Relaxed structures: SnSb2Te4

In SnSb2Te4, one Sn atom in 4 was replaced by Ag or Au. All runs used one cell of 28 atoms, in which the atoms and the lattice relaxed.

Ag substituting for Sn in SnSb2Te4 (R-3m), 1 in 4, relaxed in r2SCAN+rVV10:
{"group": "R-3m", "cell": {"a": 8.599, "c": 41.398}, "sites": [["Ag", "3a", 0, 0, 0], ["Sb", "6c", 0, 0, 0.4222], ["Sb", "18h", 0.001, 0.5005, 0.574], ["Sn", "9e", 0, 0.5, 0], ["Te", "6c", 0, 0, 0.1338], ["Te", "6c", 0, 0, 0.2882], ["Te", "18h", 0.004, 0.502, 0.1322], ["Te", "18h", 0.0084, 0.5042, 0.7102]]}

Ag substituting for Sn in SnSb2Te4 (R-3m), 1 in 4, relaxed in rVV10:
{"group": "R-3m", "cell": {"a": 8.807, "c": 41.514}, "sites": [["Ag", "3a", 0, 0, 0], ["Sb", "6c", 0, 0, 0.4233], ["Sb", "18h", 0.0011, 0.5006, 0.5725], ["Sn", "9e", 0, 0.5, 0], ["Te", "6c", 0, 0, 0.1358], ["Te", "6c", 0, 0, 0.2874], ["Te", "18h", 0.0047, 0.5023, 0.134], ["Te", "18h", 0.0096, 0.5048, 0.7108]]}

Au substituting for Sn in SnSb2Te4 (R-3m), 1 in 4, relaxed in r2SCAN+rVV10:
{"group": "R-3m", "cell": {"a": 8.592, "c": 41.241}, "sites": [["Au", "3a", 0, 0, 0], ["Sb", "6c", 0, 0, 0.4206], ["Sb", "18h", 0.0006, 0.5003, 0.5735], ["Sn", "9e", 0, 0.5, 0], ["Te", "6c", 0, 0, 0.1346], ["Te", "6c", 0, 0, 0.288], ["Te", "18h", 0.0057, 0.5028, 0.1323], ["Te", "18h", 0.0115, 0.5058, 0.7097]]}

Au substituting for Sn in SnSb2Te4 (R-3m), 1 in 4, relaxed in rVV10:
{"group": "R-3m", "cell": {"a": 8.805, "c": 41.374}, "sites": [["Au", "3a", 0, 0, 0], ["Sb", "6c", 0, 0, 0.422], ["Sb", "18h", 0.0006, 0.5003, 0.572], ["Sn", "9e", 0, 0.5, 0], ["Te", "6c", 0, 0, 0.1365], ["Te", "6c", 0, 0, 0.2872], ["Te", "18h", 0.0057, 0.5029, 0.1342], ["Te", "18h", 0.0121, 0.5061, 0.7105]]}
